Crystal record: LaYTl2Te2S2 (P2/m)

LaYTl2Te2S2 was derived from LaYTl2S4 (P2/m) by replacing 50% of the S by Te in an ordered pattern.

How was it computed?
r2SCAN: meta-GGA DFT (our DFT code), gave the structure
HSE06: hybrid DFT (our DFT code), at the r2SCAN geometry
PBEsol: plane-wave DFT (our DFT code), relaxed for itself

Computing times, on virtual CPUs of a shared AMD EPYC server
Method | k-points | One run
r2SCAN (our DFT code) | 4×6×4 | 83 s on 1 CPU
PBEsol (our DFT code) | 4×6×4 | 53 s on 1 CPU
r2SCAN+SOC (our DFT code) | 4×6×4 | 2.3 min on 2 CPUs
HSE06 (our DFT code) | 2×4×2 | 65 s on 1 CPU
DSH (VASP) | 2×4×2 | not given
One run is the wall time to compute the 8-atom cell from scratch, at fixed geometry with those k-points, plus any analysis of its bands, orbitals and charges, which differs between methods. One run of DSH (VASP) leaves out the run for its permittivity.

A machine-learned potential finds that this structure, once disturbed, distorts and gains at least 16 meV per atom. Spin-orbit coupling is left out of the properties listed below, though the crystal holds Te and Tl. The formation energy's elemental references include the S8 molecule.

Where are the atoms?
The crystal is monoclinic (P2/m). Its primitive cell in fractional coordinates:
a, b, c = 7.546, 4.318, 8.424 Å; α, β, γ = 90°, 106.09°, 90°
Te 0.2512 0 0.7339
Te 0.7488 0 0.2661
S 0.2853 0.5 0.3271
S 0.7147 0.5 0.6729
Y 0.5 0 0.5
La 0 0.5 0.5
Tl 0 0 0
Tl 0.5 0.5 0

La has 2 S at 2.91 and 4 Te at 3.17 Å; Y has 4 S at 2.85 and 2 Te at 3.08 Å.

What does the calculation predict?
Band gap (eV): r2SCAN gives 0.95, HSE06 gives 1.15, PBEsol gives 0.55
Formation energy (eV/atom): r2SCAN gives −1.451, PBEsol gives −1.203
Volume per atom (Å³): r2SCAN gives 32.96, PBEsol gives 31.28
Bulk modulus (GPa): PBEsol gives 36
Harmonic-mean electron mass (m_e): r2SCAN gives 0.942, PBEsol gives 0.824
Harmonic-mean hole mass (m_e): r2SCAN gives 0.26, PBEsol gives 0.23

In r2SCAN the gap is indirect; the valence edge is mainly Te p and Tl s.

What is known of its stability?
At 0 K, r2SCAN finds it unstable, with imaginary vibration at the zone centre (down to 35i cm⁻¹).